Relaxed structures from a DFT study of Ge on Se's site in WSe2 (P63/mmc)

They can include metastable forms and reference structures, such as a clean host or a free molecule. Learned potentials proposed many of the starting structures, and made any amorphous part.

A periodic cell (GeSe35W18, charge -2), relaxed in r2SCAN+rVV10:
54
Lattice="9.9001 0 0 4.95 8.5737 0 0 0 13.1509" pbc="T T T"
Se 1.648 0.956 1.635
Se 4.954 0.953 1.636
Se 8.258 0.956 1.637
Se 3.301 3.807 1.637
Se 6.607 3.805 1.635
Se 9.905 3.805 1.635
Se 4.952 6.672 1.635
Se 8.25 6.665 1.638
Se 11.556 6.667 1.635
W 3.294 1.894 3.3
W 6.601 1.895 3.3
W 9.898 1.9 3.309
W 4.95 4.758 3.291
W 8.252 4.751 3.299
W 11.544 4.755 3.3
W 6.595 7.622 3.299
W 9.899 7.614 3.297
W 13.197 7.62 3.298
Se 4.954 0.948 4.963
Se 1.646 0.956 4.982
Se 8.261 0.955 4.984
Se 3.308 3.81 4.958
Se 6.601 3.809 4.959
Se 9.905 3.8 4.979
Se 4.952 6.666 4.96
Se 8.254 6.667 4.958
Se 11.553 6.668 4.962
Ge 9.898 1.901 8.037
Se 3.275 1.898 8.191
Se 6.622 1.9 8.186
Se 8.257 4.741 8.203
Se 11.535 4.739 8.194
Se 4.946 4.757 8.188
Se 6.587 7.631 8.201
Se 9.898 7.616 8.205
Se 13.209 7.635 8.19
W 8.28 0.968 9.848
W 3.311 3.813 9.848
W 6.593 3.812 9.85
W 1.638 0.964 9.853
W 4.96 0.962 9.853
W 9.905 3.795 9.855
W 4.951 6.658 9.851
W 8.252 6.669 9.858
W 11.563 6.67 9.854
Se 3.3 1.903 11.505
Se 6.602 1.905 11.508
Se 9.901 1.902 11.511
Se 4.944 4.754 11.514
Se 8.239 4.753 11.507
Se 11.555 4.757 11.506
Se 6.588 7.612 11.506
Se 9.902 7.619 11.505
Se 13.205 7.617 11.509

A periodic cell (GeSe35W18), relaxed in r2SCAN+rVV10:
54
Lattice="9.9001 0 0 4.95 8.5737 0 0 0 13.1509" pbc="T T T"
Se 1.654 0.952 1.642
Se 4.951 0.955 1.646
Se 8.25 0.953 1.642
Se 3.301 3.811 1.65
Se 6.599 3.811 1.649
Se 9.902 3.813 1.641
Se 4.95 6.667 1.65
Se 8.251 6.669 1.648
Se 11.551 6.669 1.647
W 3.295 1.899 3.313
W 6.6 1.899 3.312
W 9.898 1.903 3.3
W 4.946 4.757 3.316
W 8.249 4.756 3.311
W 11.544 4.758 3.312
W 6.595 7.619 3.312
W 9.897 7.618 3.309
W 13.196 7.62 3.312
Se 1.641 0.959 4.974
Se 4.952 0.952 4.97
Se 8.264 0.96 4.973
Se 3.299 3.809 4.972
Se 6.603 3.808 4.972
Se 9.901 3.8 4.975
Se 4.951 6.67 4.971
Se 8.253 6.669 4.968
Se 11.55 6.67 4.97
Se 6.605 7.59 8.148
Se 3.319 1.907 8.154
Se 6.58 1.901 8.153
Se 4.955 4.766 8.196
Se 8.223 4.782 8.15
Se 11.566 4.777 8.154
Se 9.893 7.615 8.208
Se 13.189 7.604 8.151
Ge 9.914 1.916 8.454
W 1.776 0.874 9.827
W 8.146 0.892 9.825
W 4.955 0.99 9.844
W 3.291 3.804 9.831
W 6.625 3.795 9.834
W 9.896 3.963 9.826
W 8.215 6.65 9.846
W 4.95 6.701 9.833
W 11.587 6.655 9.844
Se 9.907 1.909 11.355
Se 3.316 1.914 11.522
Se 6.587 1.909 11.526
Se 4.952 4.763 11.476
Se 8.225 4.772 11.529
Se 11.57 4.77 11.522
Se 6.597 7.593 11.529
Se 9.894 7.614 11.482
Se 13.199 7.604 11.525

A periodic cell (GeSe35W18, atomic moments summing to 1.6 μB), relaxed in r2SCAN+rVV10:
54
Lattice="9.9001 0 0 4.95 8.5737 0 0 0 13.1509" pbc="T T T"
Se 1.656 0.951 1.651
Se 4.954 0.952 1.655
Se 8.252 0.951 1.653
Se 3.304 3.81 1.655
Se 6.604 3.809 1.654
Se 9.904 3.812 1.65
Se 4.953 6.668 1.655
Se 8.253 6.667 1.654
Se 11.554 6.668 1.655
W 3.298 1.899 3.318
W 6.601 1.899 3.319
W 9.9 1.901 3.311
W 4.95 4.758 3.318
W 8.25 4.755 3.317
W 11.548 4.757 3.317
W 6.598 7.617 3.317
W 9.899 7.616 3.317
W 13.2 7.617 3.319
Se 1.647 0.956 4.979
Se 4.954 0.951 4.977
Se 8.264 0.957 4.981
Se 3.304 3.81 4.977
Se 6.605 3.809 4.979
Se 9.904 3.801 4.979
Se 4.954 6.668 4.978
Se 8.254 6.667 4.978
Se 11.553 6.668 4.978
Ge 9.853 1.862 8.098
Se 3.295 1.913 8.163
Se 6.586 1.893 8.153
Se 8.265 4.742 8.18
Se 11.555 4.744 8.165
Se 4.954 4.762 8.183
Se 6.595 7.64 8.178
Se 9.892 7.611 8.181
Se 13.185 7.613 8.155
W 1.674 0.994 9.842
W 4.95 0.961 9.835
W 8.238 0.951 9.816
W 3.293 3.802 9.834
W 6.612 3.784 9.825
W 9.943 3.806 9.846
W 4.936 6.689 9.824
W 8.248 6.665 9.836
W 11.559 6.659 9.834
Se 3.311 1.908 11.514
Se 6.593 1.902 11.503
Se 9.892 1.896 11.483
Se 4.96 4.767 11.475
Se 8.255 4.751 11.495
Se 11.561 4.763 11.514
Se 6.594 7.627 11.492
Se 9.894 7.611 11.489
Se 13.198 7.612 11.499

A periodic cell (GeSe35W18, charge +2), relaxed in r2SCAN+rVV10:
54
Lattice="9.9001 0 0 4.95 8.5737 0 0 0 13.1509" pbc="T T T"
Se 1.664 0.95 1.665
Se 4.96 0.954 1.673
Se 8.257 0.95 1.666
Se 3.307 3.807 1.672
Se 6.609 3.805 1.67
Se 9.909 3.813 1.662
Se 4.958 6.665 1.672
Se 8.259 6.669 1.672
Se 11.559 6.668 1.672
W 3.301 1.897 3.338
W 6.606 1.896 3.338
W 9.907 1.901 3.32
W 4.954 4.753 3.334
W 8.254 4.755 3.332
W 11.548 4.756 3.334
W 6.599 7.617 3.334
W 9.904 7.618 3.335
W 13.203 7.62 3.337
Se 1.644 0.961 4.985
Se 4.961 0.953 4.99
Se 8.279 0.964 4.986
Se 3.309 3.812 4.983
Se 6.612 3.81 4.985
Se 9.908 3.799 4.981
Se 4.96 6.669 4.982
Se 8.26 6.669 4.983
Se 11.558 6.67 4.986
Ge 9.903 1.966 7.936
Se 8.234 4.769 8.15
Se 6.575 7.598 8.146
Se 3.231 1.878 8.183
Se 6.666 1.905 8.204
Se 4.938 4.762 8.185
Se 11.518 4.756 8.168
Se 9.89 7.629 8.17
Se 13.222 7.614 8.174
W 1.525 0.882 9.841
W 8.409 0.942 9.843
W 4.946 0.974 9.816
W 3.27 3.805 9.818
W 6.624 3.84 9.825
W 9.853 3.807 9.82
W 4.967 6.701 9.838
W 8.239 6.672 9.827
W 11.549 6.674 9.823
Se 3.259 1.889 11.463
Se 6.628 1.899 11.458
Se 4.936 4.755 11.481
Se 8.233 4.77 11.514
Se 11.531 4.762 11.483
Se 6.605 7.615 11.528
Se 9.894 7.639 11.477
Se 13.18 7.627 11.495
Se 9.903 1.926 11.552

A periodic cell (GeSe35W18, charge -1, atomic moments summing to 0.7 μB), relaxed in r2SCAN+rVV10:
54
Lattice="9.9001 0 0 4.95 8.5737 0 0 0 13.1509" pbc="T T T"
Se 1.656 0.949 1.651
Se 8.256 0.949 1.651
Se 4.956 0.95 1.653
Se 3.304 3.806 1.655
Se 6.606 3.805 1.654
Se 9.906 3.807 1.65
Se 4.955 6.665 1.654
Se 8.255 6.664 1.654
Se 11.557 6.665 1.653
W 3.298 1.893 3.317
W 6.602 1.893 3.317
W 9.9 1.897 3.312
W 4.949 4.753 3.316
W 8.252 4.75 3.316
W 11.547 4.753 3.317
W 6.598 7.614 3.316
W 9.9 7.612 3.314
W 13.199 7.614 3.317
Se 4.956 0.948 4.977
Se 1.647 0.954 4.984
Se 8.266 0.954 4.985
Se 3.306 3.806 4.976
Se 6.607 3.805 4.976
Se 9.906 3.798 4.984
Se 4.956 6.665 4.976
Se 8.256 6.664 4.974
Se 11.555 6.665 4.976
Se 3.285 1.892 8.173
Se 6.593 1.893 8.171
Ge 9.895 1.897 8.175
Se 8.234 4.75 8.179
Se 11.539 4.746 8.175
Se 4.94 4.75 8.175
Se 6.587 7.603 8.177
Se 9.888 7.607 8.193
Se 13.191 7.61 8.171
W 1.669 0.927 9.833
W 8.237 0.94 9.826
W 4.95 0.957 9.841
W 3.301 3.805 9.83
W 6.589 3.803 9.833
W 9.893 3.833 9.834
W 4.943 6.656 9.833
W 8.238 6.657 9.844
W 11.558 6.659 9.842
Se 3.296 1.899 11.498
Se 6.588 1.9 11.5
Se 9.894 1.894 11.459
Se 4.937 4.747 11.495
Se 8.225 4.749 11.5
Se 11.552 4.751 11.498
Se 6.582 7.594 11.5
Se 9.89 7.608 11.492
Se 13.197 7.602 11.499

A periodic cell (GeSe35W18, charge +1, atomic moments summing to 0.9 μB), relaxed in r2SCAN+rVV10:
54
Lattice="9.9001 0 0 4.95 8.5737 0 0 0 13.1509" pbc="T T T"
Se 1.655 0.95 1.65
Se 4.953 0.953 1.653
Se 8.253 0.952 1.65
Se 3.304 3.811 1.657
Se 6.599 3.811 1.657
Se 9.903 3.813 1.651
Se 4.953 6.668 1.657
Se 8.252 6.669 1.655
Se 11.553 6.669 1.655
W 3.294 1.898 3.314
W 6.596 1.898 3.313
W 9.897 1.901 3.302
W 4.945 4.758 3.318
W 8.245 4.755 3.313
W 11.543 4.757 3.313
W 6.593 7.617 3.315
W 9.896 7.616 3.312
W 13.195 7.618 3.314
Se 1.643 0.961 4.971
Se 4.952 0.954 4.968
Se 8.262 0.961 4.97
Se 3.3 3.811 4.97
Se 6.604 3.81 4.971
Se 9.902 3.804 4.972
Se 4.951 6.672 4.972
Se 8.252 6.671 4.968
Se 11.552 6.672 4.969
Se 11.569 4.778 8.15
Se 3.319 1.906 8.15
Se 6.577 1.899 8.151
Se 4.951 4.76 8.206
Se 8.223 4.781 8.153
Se 6.605 7.591 8.151
Se 9.891 7.61 8.207
Se 13.188 7.603 8.152
Ge 9.911 1.908 8.444
W 1.793 0.878 9.831
W 8.137 0.893 9.826
W 4.956 0.981 9.84
W 3.283 3.797 9.833
W 6.627 3.791 9.833
W 9.908 3.98 9.829
W 4.953 6.703 9.832
W 8.216 6.652 9.843
W 11.583 6.658 9.841
Se 9.906 1.912 11.319
Se 3.319 1.914 11.524
Se 6.581 1.908 11.523
Se 4.949 4.762 11.464
Se 8.226 4.776 11.523
Se 11.572 4.777 11.525
Se 6.6 7.592 11.524
Se 9.894 7.614 11.478
Se 13.195 7.603 11.518

A periodic cell (GeSe35W18, charge +1, atomic moments summing to 2.5 μB), relaxed in r2SCAN+rVV10:
54
Lattice="9.9001 0 0 4.95 8.5737 0 0 0 13.1509" pbc="T T T"
Se 1.655 0.953 1.669
Se 4.952 0.954 1.675
Se 8.25 0.953 1.669
Se 3.301 3.811 1.674
Se 6.603 3.81 1.673
Se 9.903 3.814 1.668
Se 4.951 6.669 1.673
Se 8.252 6.669 1.675
Se 11.552 6.669 1.675
W 3.293 1.899 3.337
W 6.598 1.899 3.335
W 9.897 1.901 3.326
W 4.946 4.758 3.333
W 8.246 4.755 3.334
W 11.544 4.756 3.336
W 6.593 7.618 3.333
W 9.896 7.617 3.335
W 13.195 7.619 3.335
Se 1.641 0.96 4.989
Se 4.954 0.955 4.991
Se 8.264 0.96 4.991
Se 3.304 3.813 4.988
Se 6.603 3.812 4.988
Se 9.902 3.799 4.99
Se 4.952 6.671 4.988
Se 8.252 6.67 4.988
Se 11.553 6.671 4.99
Ge 9.901 1.903 7.903
Se 3.27 1.897 8.17
Se 6.623 1.902 8.165
Se 8.26 4.744 8.164
Se 11.53 4.737 8.169
Se 4.953 4.764 8.188
Se 6.59 7.636 8.164
Se 9.893 7.613 8.169
Se 13.21 7.641 8.165
W 1.61 0.973 9.843
W 4.957 0.963 9.818
W 8.306 0.987 9.834
W 3.281 3.802 9.825
W 6.637 3.8 9.824
W 9.896 3.766 9.845
W 4.958 6.706 9.825
W 8.246 6.667 9.828
W 11.562 6.669 9.819
Se 3.295 1.895 11.486
Se 6.606 1.892 11.487
Se 9.897 1.901 11.536
Se 4.955 4.768 11.465
Se 8.257 4.761 11.501
Se 11.539 4.76 11.489
Se 6.602 7.629 11.501
Se 9.899 7.617 11.472
Se 13.192 7.633 11.487

A periodic cell (GeSe75W38, charge +1, atomic moments summing to 0.9 μB), relaxed in r2SCAN+rVV10:
114
Lattice="-11.5501 -8.5737 0 -13.2001 5.7158 0 -6.6001 0 -13.1509" pbc="T T T"
Se -16.498 -7.62 -11.527
Se -24.751 -4.762 -11.534
Se -21.45 -4.761 -11.527
Se -18.15 -4.758 -11.527
Se -14.852 -4.761 -11.525
Se -26.402 -1.901 -11.528
Se -23.101 -1.902 -11.531
Se -19.801 -1.905 -11.529
Se -16.501 -1.905 -11.528
Se -13.2 -1.903 -11.531
Se -9.898 -1.902 -11.529
Se -24.751 0.956 -11.53
Se -21.45 0.955 -11.53
Se -18.152 0.954 -11.53
Se -14.849 0.956 -11.534
Se -11.551 0.957 -11.533
Se -8.252 0.953 -11.529
Se -19.801 3.813 -11.526
Se -16.503 3.814 -11.529
W -18.151 -6.666 -9.871
W -14.851 -6.666 -9.86
W -26.4 -3.808 -9.868
W -23.101 -3.808 -9.867
W -19.799 -3.809 -9.861
W -16.502 -3.808 -9.859
W -13.2 -3.806 -9.865
W -21.45 -0.95 -9.866
W -24.75 -0.949 -9.866
W -18.151 -0.95 -9.866
W -14.85 -0.948 -9.869
W -11.549 -0.948 -9.869
W -8.249 -0.949 -9.861
W -23.099 1.909 -9.866
W -19.8 1.907 -9.865
W -16.499 1.908 -9.869
W -13.2 1.91 -9.869
W -9.899 1.908 -9.864
W -18.151 4.768 -9.86
Se -16.511 -7.615 -8.196
Se -21.453 -4.762 -8.203
Se -18.153 -4.771 -8.197
Se -14.85 -4.761 -8.202
Se -11.551 -4.762 -8.204
Se -26.4 -1.906 -8.204
Se -23.101 -1.905 -8.205
Se -19.802 -1.903 -8.203
Se -16.501 -1.901 -8.204
Se -13.202 -1.901 -8.205
Se -9.904 -1.904 -8.204
Se -21.452 0.954 -8.204
Se -18.15 0.955 -8.204
Se -14.851 0.955 -8.207
Se -11.554 0.954 -8.206
Se -8.245 0.959 -8.198
Se -19.802 3.811 -8.201
Se -16.5 3.811 -8.205
Se -13.202 3.812 -8.205
Se -14.815 -6.663 -5.015
Se -11.539 -6.667 -5
Se -23.104 -3.802 -4.992
Se -19.819 -3.779 -5.018
Se -16.476 -3.781 -5.017
Se -13.192 -3.805 -4.99
Se -9.905 -3.815 -5
Se -11.55 -0.951 -4.99
Se -8.26 -0.982 -5.014
Se -4.935 -0.986 -5.017
Se -21.451 -0.94 -4.999
Se -18.146 -0.947 -4.991
Se -14.841 -0.942 -4.998
Se -19.799 1.9 -4.99
Se -16.495 1.899 -4.999
Se -13.208 1.911 -4.997
Se -9.933 1.915 -5.014
Se -14.847 4.764 -4.99
Ge -18.143 -6.666 -4.712
W -13.185 -7.609 -3.332
W -21.451 -4.757 -3.341
W -14.848 -4.763 -3.341
W -11.547 -4.77 -3.333
W -8.26 -4.761 -3.332
W -18.15 -4.617 -3.345
W -23.095 -1.895 -3.333
W -19.816 -1.897 -3.333
W -16.481 -1.898 -3.332
W -13.199 -1.898 -3.332
W -9.899 -1.923 -3.331
W -6.597 -1.906 -3.34
W -8.378 0.879 -3.345
W -4.825 0.877 -3.342
W -18.145 0.951 -3.333
W -14.849 0.954 -3.332
W -11.565 0.965 -3.332
W -16.501 3.792 -3.331
W -13.204 3.81 -3.333
Se -6.599 1.907 -1.826
Se -14.817 -6.66 -1.654
Se -11.54 -6.669 -1.665
Se -23.099 -3.807 -1.677
Se -19.824 -3.784 -1.653
Se -16.476 -3.784 -1.655
Se -13.2 -3.809 -1.677
Se -9.906 -3.816 -1.665
Se -6.6 -3.81 -1.677
Se -18.149 -0.951 -1.675
Se -8.257 -0.983 -1.654
Se -4.941 -0.987 -1.651
Se -21.452 -0.941 -1.665
Se -14.843 -0.944 -1.665
Se -11.55 -0.95 -1.673
Se -16.496 1.897 -1.665
Se -13.208 1.911 -1.666
Se -9.931 1.918 -1.655
Se -14.849 4.764 -1.675

A periodic cell (GeSe75W38, charge -2), relaxed in r2SCAN+rVV10:
114
Lattice="-11.5501 -8.5737 0 -13.2001 5.7158 0 -6.6001 0 -13.1509" pbc="T T T"
Se -16.505 -7.62 -11.511
Se -24.751 -4.764 -11.516
Se -21.448 -4.766 -11.511
Se -18.151 -4.769 -11.511
Se -14.853 -4.764 -11.511
Se -26.404 -1.904 -11.514
Se -23.101 -1.906 -11.515
Se -19.8 -1.91 -11.513
Se -16.501 -1.909 -11.514
Se -13.2 -1.905 -11.515
Se -9.898 -1.903 -11.513
Se -24.751 0.953 -11.515
Se -21.451 0.952 -11.514
Se -18.15 0.951 -11.515
Se -14.851 0.952 -11.515
Se -11.547 0.954 -11.513
Se -8.247 0.954 -11.512
Se -19.801 3.813 -11.511
Se -16.503 3.812 -11.514
W -26.402 -3.81 -9.85
W -23.101 -3.811 -9.851
W -13.2 -3.81 -9.851
W -24.751 -0.953 -9.85
W -14.851 -0.954 -9.85
W -19.8 1.904 -9.851
W -16.501 1.905 -9.85
W -13.2 1.905 -9.851
W -18.151 -6.669 -9.837
W -14.855 -6.67 -9.847
W -19.797 -3.814 -9.846
W -16.504 -3.813 -9.847
W -21.451 -0.954 -9.85
W -18.15 -0.954 -9.85
W -11.55 -0.952 -9.849
W -8.25 -0.948 -9.846
W -23.1 1.905 -9.85
W -9.896 1.903 -9.846
W -18.151 4.767 -9.847
Se -16.505 -7.619 -8.168
Se -21.451 -4.763 -8.183
Se -18.15 -4.77 -8.167
Se -14.85 -4.763 -8.184
Se -11.55 -4.763 -8.185
Se -26.403 -1.906 -8.185
Se -23.101 -1.906 -8.186
Se -19.799 -1.907 -8.184
Se -16.501 -1.907 -8.184
Se -13.2 -1.905 -8.186
Se -9.9 -1.904 -8.184
Se -21.449 0.952 -8.186
Se -18.15 0.952 -8.186
Se -14.85 0.952 -8.187
Se -11.549 0.953 -8.184
Se -8.244 0.956 -8.166
Se -19.8 3.809 -8.183
Se -16.501 3.812 -8.185
Se -13.201 3.811 -8.186
Ge -18.155 -6.669 -5.092
Se -14.881 -6.669 -4.951
Se -11.559 -6.665 -4.959
Se -23.103 -3.811 -4.955
Se -19.786 -3.837 -4.951
Se -16.518 -3.835 -4.95
Se -13.201 -3.809 -4.957
Se -9.894 -3.806 -4.958
Se -21.451 -0.962 -4.958
Se -18.151 -0.965 -4.952
Se -14.85 -0.958 -4.957
Se -11.541 -0.946 -4.952
Se -8.237 -0.926 -4.95
Se -4.965 -0.928 -4.952
Se -19.801 1.904 -4.956
Se -16.506 1.907 -4.958
Se -13.198 1.908 -4.957
Se -14.862 4.769 -4.953
Se -9.872 1.905 -4.949
W -13.203 -7.616 -3.291
W -21.458 -4.76 -3.291
W -18.151 -4.787 -3.281
W -14.845 -4.758 -3.292
W -11.547 -4.759 -3.296
W -8.25 -4.769 -3.295
W -23.107 -1.903 -3.296
W -19.804 -1.91 -3.291
W -16.496 -1.907 -3.29
W -13.195 -1.903 -3.294
W -9.896 -1.907 -3.29
W -6.602 -1.912 -3.291
W -18.152 0.946 -3.295
W -14.851 0.952 -3.297
W -11.552 0.958 -3.289
W -8.231 0.964 -3.281
W -4.972 0.963 -3.285
W -16.505 3.807 -3.291
W -13.207 3.815 -3.294
Se -14.85 -6.659 -1.629
Se -11.553 -6.663 -1.632
Se -23.107 -3.807 -1.63
Se -19.811 -3.813 -1.627
Se -16.492 -3.812 -1.627
Se -13.196 -3.808 -1.631
Se -9.896 -3.812 -1.631
Se -6.601 -3.817 -1.631
Se -21.454 -0.957 -1.633
Se -18.151 -0.959 -1.632
Se -14.846 -0.952 -1.632
Se -8.245 -0.96 -1.626
Se -4.957 -0.961 -1.628
Se -11.545 -0.949 -1.631
Se -16.503 1.901 -1.633
Se -13.204 1.91 -1.632
Se -9.905 1.914 -1.626
Se -6.601 1.905 -1.614
Se -14.857 4.767 -1.632

A periodic cell (GeSe75W38), relaxed in r2SCAN+rVV10:
114
Lattice="-11.5501 -8.5737 0 -13.2001 5.7158 0 -6.6001 0 -13.1509" pbc="T T T"
Se -16.498 -7.621 -11.525
Se -24.75 -4.763 -11.534
Se -21.448 -4.763 -11.525
Se -18.15 -4.761 -11.525
Se -14.853 -4.763 -11.524
Se -26.403 -1.902 -11.528
Se -23.1 -1.905 -11.531
Se -19.8 -1.908 -11.528
Se -16.502 -1.908 -11.528
Se -13.2 -1.906 -11.531
Se -9.897 -1.903 -11.529
Se -24.751 0.954 -11.53
Se -21.45 0.954 -11.53
Se -18.153 0.952 -11.531
Se -14.849 0.954 -11.535
Se -11.548 0.955 -11.532
Se -8.251 0.952 -11.527
Se -19.801 3.813 -11.525
Se -16.504 3.813 -11.528
W -18.15 -6.668 -9.867
W -14.851 -6.668 -9.858
W -26.399 -3.811 -9.868
W -23.101 -3.81 -9.866
W -19.799 -3.811 -9.858
W -16.502 -3.811 -9.858
W -13.2 -3.809 -9.864
W -24.75 -0.952 -9.867
W -21.45 -0.952 -9.866
W -18.151 -0.952 -9.865
W -14.85 -0.951 -9.869
W -11.551 -0.951 -9.868
W -8.25 -0.95 -9.858
W -23.101 1.907 -9.867
W -19.801 1.906 -9.864
W -16.499 1.905 -9.869
W -13.2 1.906 -9.869
W -9.899 1.905 -9.861
W -18.151 4.766 -9.858
Se -16.508 -7.616 -8.193
Se -21.452 -4.763 -8.2
Se -18.15 -4.773 -8.193
Se -14.848 -4.762 -8.199
Se -11.55 -4.763 -8.203
Se -26.397 -1.907 -8.202
Se -23.1 -1.905 -8.204
Se -19.801 -1.902 -8.201
Se -16.499 -1.901 -8.203
Se -13.201 -1.903 -8.204
Se -9.904 -1.905 -8.203
Se -21.451 0.953 -8.203
Se -18.148 0.954 -8.203
Se -14.85 0.953 -8.206
Se -11.553 0.952 -8.204
Se -8.243 0.958 -8.194
Se -19.801 3.81 -8.198
Se -16.497 3.809 -8.204
Se -13.2 3.809 -8.204
Se -14.815 -6.662 -5.005
Se -11.541 -6.666 -4.988
Se -23.111 -3.802 -4.984
Se -19.823 -3.781 -5.005
Se -16.476 -3.782 -5.006
Se -13.189 -3.805 -4.982
Se -9.906 -3.818 -4.989
Se -18.148 -0.953 -4.979
Se -11.55 -0.952 -4.978
Se -8.263 -0.986 -5.005
Se -4.937 -0.99 -5.005
Se -21.456 -0.943 -4.989
Se -14.84 -0.945 -4.987
Se -19.801 1.893 -4.982
Se -16.497 1.894 -4.988
Se -13.211 1.909 -4.987
Se -9.936 1.914 -5.004
Se -14.851 4.763 -4.98
Ge -18.148 -6.669 -4.728
W -13.186 -7.609 -3.321
W -21.456 -4.758 -3.332
W -14.845 -4.761 -3.332
W -11.545 -4.768 -3.32
W -8.259 -4.764 -3.32
W -18.149 -4.63 -3.339
W -23.098 -1.897 -3.32
W -19.819 -1.898 -3.321
W -16.48 -1.899 -3.32
W -13.199 -1.9 -3.319
W -9.897 -1.925 -3.319
W -6.6 -1.91 -3.331
W -18.145 0.949 -3.32
W -8.363 0.886 -3.337
W -4.836 0.885 -3.337
W -14.849 0.953 -3.318
W -11.565 0.966 -3.32
W -16.503 3.79 -3.32
W -13.205 3.809 -3.321
Se -6.599 1.906 -1.795
Se -11.542 -6.669 -1.652
Se -23.1 -3.809 -1.663
Se -13.2 -3.811 -1.662
Se -9.905 -3.817 -1.65
Se -6.601 -3.811 -1.663
Se -18.15 -0.956 -1.662
Se -21.454 -0.944 -1.652
Se -14.842 -0.947 -1.651
Se -11.548 -0.95 -1.661
Se -16.499 1.896 -1.651
Se -13.208 1.91 -1.652
Se -14.852 4.764 -1.662
Se -14.822 -6.658 -1.647
Se -19.824 -3.791 -1.648
Se -16.476 -3.791 -1.647
Se -8.255 -0.983 -1.646
Se -4.945 -0.984 -1.647
Se -9.929 1.918 -1.648

A periodic cell (GeSe75W38, charge -1, atomic moments summing to 0.7 μB), relaxed in r2SCAN+rVV10:
114
Lattice="-11.5501 -8.5737 0 -13.2001 5.7158 0 -6.6001 0 -13.1509" pbc="T T T"
Se -16.499 -7.619 -11.514
Se -24.749 -4.761 -11.52
Se -21.447 -4.763 -11.515
Se -18.149 -4.762 -11.514
Se -14.851 -4.762 -11.514
Se -26.401 -1.902 -11.517
Se -23.099 -1.904 -11.518
Se -19.799 -1.906 -11.516
Se -16.5 -1.906 -11.516
Se -13.199 -1.904 -11.518
Se -9.897 -1.902 -11.516
Se -24.749 0.955 -11.518
Se -21.449 0.955 -11.517
Se -18.15 0.954 -11.518
Se -14.849 0.955 -11.52
Se -11.547 0.955 -11.518
Se -8.248 0.954 -11.515
Se -19.799 3.814 -11.514
Se -16.501 3.813 -11.517
W -18.149 -6.667 -9.85
W -26.399 -3.809 -9.854
W -23.099 -3.809 -9.854
W -13.199 -3.809 -9.853
W -24.749 -0.951 -9.854
W -21.449 -0.951 -9.854
W -18.149 -0.951 -9.853
W -14.849 -0.951 -9.855
W -11.549 -0.951 -9.854
W -23.099 1.907 -9.854
W -19.799 1.907 -9.853
W -16.499 1.907 -9.855
W -13.199 1.907 -9.855
W -14.851 -6.668 -9.849
W -19.798 -3.81 -9.849
W -16.5 -3.81 -9.849
W -8.249 -0.949 -9.849
W -9.897 1.906 -9.85
W -18.149 4.766 -9.849
Se -16.504 -7.617 -8.181
Se -21.45 -4.761 -8.188
Se -18.149 -4.767 -8.181
Se -14.848 -4.761 -8.187
Se -11.549 -4.762 -8.19
Se -26.398 -1.905 -8.189
Se -23.099 -1.904 -8.19
Se -19.799 -1.903 -8.189
Se -16.499 -1.902 -8.189
Se -13.199 -1.903 -8.19
Se -9.9 -1.904 -8.189
Se -21.449 0.954 -8.19
Se -18.148 0.954 -8.19
Se -14.849 0.954 -8.191
Se -11.55 0.954 -8.19
Se -8.244 0.957 -8.181
Se -19.799 3.811 -8.187
Se -16.498 3.811 -8.19
Se -13.199 3.812 -8.191
Se -14.862 -6.669 -4.973
Se -11.562 -6.67 -4.971
Se -23.118 -3.811 -4.97
Se -19.813 -3.817 -4.973
Se -16.507 -3.817 -4.973
Se -13.203 -3.81 -4.969
Se -9.908 -3.815 -4.971
Se -21.462 -0.959 -4.971
Se -18.159 -0.964 -4.966
Se -14.857 -0.957 -4.97
Se -11.555 -0.952 -4.965
Se -8.257 -0.957 -4.973
Se -4.964 -0.959 -4.973
Se -19.81 1.893 -4.97
Se -16.512 1.898 -4.97
Se -13.212 1.904 -4.97
Se -9.91 1.905 -4.973
Se -14.867 4.762 -4.966
Ge -18.161 -6.672 -4.937
W -13.208 -7.619 -3.305
W -21.469 -4.762 -3.31
W -14.851 -4.762 -3.31
W -11.556 -4.766 -3.307
W -8.261 -4.771 -3.307
W -18.16 -4.732 -3.307
W -23.113 -1.906 -3.307
W -19.817 -1.91 -3.304
W -16.502 -1.909 -3.304
W -13.205 -1.906 -3.306
W -9.906 -1.915 -3.305
W -6.61 -1.92 -3.31
W -18.16 0.943 -3.306
W -14.86 0.949 -3.307
W -8.29 0.932 -3.307
W -4.931 0.931 -3.307
W -11.564 0.956 -3.304
W -16.514 3.799 -3.304
W -13.216 3.809 -3.306
Se -6.61 1.901 -1.684
Se -14.849 -6.661 -1.639
Se -11.56 -6.67 -1.642
Se -23.116 -3.812 -1.644
Se -19.827 -3.81 -1.638
Se -16.494 -3.81 -1.638
Se -13.206 -3.812 -1.644
Se -9.909 -3.817 -1.642
Se -6.61 -3.82 -1.644
Se -21.464 -0.957 -1.642
Se -18.16 -0.963 -1.644
Se -14.855 -0.955 -1.642
Se -11.556 -0.953 -1.645
Se -8.256 -0.973 -1.639
Se -4.964 -0.974 -1.639
Se -16.511 1.896 -1.642
Se -13.215 1.905 -1.642
Se -9.923 1.913 -1.639
Se -14.866 4.761 -1.645
